Trigonal Cd2HgCu2S5 from first principles

Cd2HgCu2S5 was modelled from Cd2HgZn2S5 (R3m; itself made from ZnS by substitution) by replacing Zn by Cu.

We optimised the atoms and lattice with plane-wave r2SCAN in our DFT code, keeping the symmetry. For comparison we relaxed it with the hybrid HSE06 (our DFT code) and PBEsol (our DFT code).

Computing times, on virtual CPUs of a shared AMD EPYC server
Method | k-points | One run
r2SCAN (our DFT code) | 9×9×9 | 3.4 min on 1 CPU
PBEsol (our DFT code) | 9×9×9 | 2 min on 1 CPU
r2SCAN+D3(BJ)+SOC (our DFT code) | 9×9×9 | 2 min on 4 CPUs
HSE06 (our DFT code) | 9×9×9 | 93 s on 16 CPUs
HISS (our DFT code) | 9×9×9 | 94 s on 16 CPUs
One run is the wall time to compute the 10-atom cell from scratch, at fixed geometry with those k-points, plus any analysis of its bands, orbitals and charges, which differs between methods.

The formation energy's elemental references include the S8 molecule. HSE06 tends to make a metal's bands too wide and its moments too large, so a GGA is often nearer to measurement. The density of states is a broadened average over interpolated bands, and can be 20% or more from the value at the Fermi level itself.

The crystal is trigonal (R3m). Its primitive cell in extended XYZ format, in Å:
10
Lattice="-1.9551 3.3864 0 1.9551 3.3864 0 -1.9551 -1.1288 -16.5287" pbc="T T T"
S 0 2.258 -1.176
S -1.955 3.386 -4.031
S 0 4.515 -7.61
S -1.955 3.386 -10.475
S 0 2.258 -14.063
Cu 0 2.258 -3.445
Cu -1.955 1.129 -9.902
Cd -1.955 3.386 -6.547
Cd -1.955 3.386 -12.971
Hg -1.955 3.386 -0.025

At 0 K, r2SCAN finds no imaginary vibration at the zone centre.

Property | Method and value
Formation energy (eV/atom) | r2SCAN gives −0.402, HSE06 gives −0.306, PBEsol gives −0.305
Volume per atom (Å³) | r2SCAN gives 21.89, HSE06 gives 22.12, PBEsol gives 21.24
Density of states at E_F (states/eV per atom) | r2SCAN gives 0.52, HSE06 gives 0.41, PBEsol gives 0.52
Highest phonon at Γ (cm⁻¹) | r2SCAN gives 310, PBEsol gives 312

It has no band gap in r2SCAN, and the states at the Fermi level are mainly S p and Cu d. It has none in HSE06 or HISS either. GAM in the program VASP disagrees on the formation energy, giving −0.117 eV/atom.